Relaxed structures: Mg3IrO6

In Mg3IrO6, every Ir atom was replaced by Co or Rh. Each began in the structure of Mg3IrO6, and the atoms and the lattice relaxed within its symmetry.

Mg3CoO6 (R-3), spin-polarized, relaxed in PBEsol (VASP):
{"group": "R-3", "cell": {"a": 8.402, "c": 9.875}, "sites": [["Co", "3a", 0, 0, 0], ["Co", "3b", 0, 0, 0.5], ["Mg", "18f", 0.0439, 0.7767, 0.2015], ["O", "18f", 0.0233, 0.8286, 0.3995], ["O", "18f", 0.0282, 0.8417, 0.8894]]}

Mg3RhO6 (R-3), relaxed in PBEsol (VASP):
{"group": "R-3", "cell": {"a": 8.541, "c": 10.08}, "sites": [["Mg", "18f", 0.0428, 0.7751, 0.2046], ["O", "18f", 0.02, 0.8213, 0.3975], ["O", "18f", 0.0233, 0.8352, 0.8839], ["Rh", "3a", 0, 0, 0], ["Rh", "3b", 0, 0, 0.5]]}

Mg3CoO6 (R-3), held on the lattice of Mg3IrO6, spin-polarized, relaxed in r2SCAN (VASP):
{"group": "R-3", "cell": {"a": 8.577, "c": 10.137}, "sites": [["Co", "3a", 0, 0, 0], ["Co", "3b", 0, 0, 0.5], ["Mg", "18f", 0.0422, 0.7772, 0.2024], ["O", "18f", 0.0273, 0.8429, 0.8896], ["O", "18f", 0.0276, 0.8323, 0.4011]]}

Mg3CoO6 (R-3), held on the lattice of Mg3IrO6, spin-polarized, relaxed in PBEsol (VASP):
{"group": "R-3", "cell": {"a": 8.581, "c": 10.156}, "sites": [["Co", "3a", 0, 0, 0], ["Co", "3b", 0, 0, 0.5], ["Mg", "18f", 0.0425, 0.7771, 0.2028], ["O", "18f", 0.0279, 0.8435, 0.89], ["O", "18f", 0.028, 0.8327, 0.4016]]}
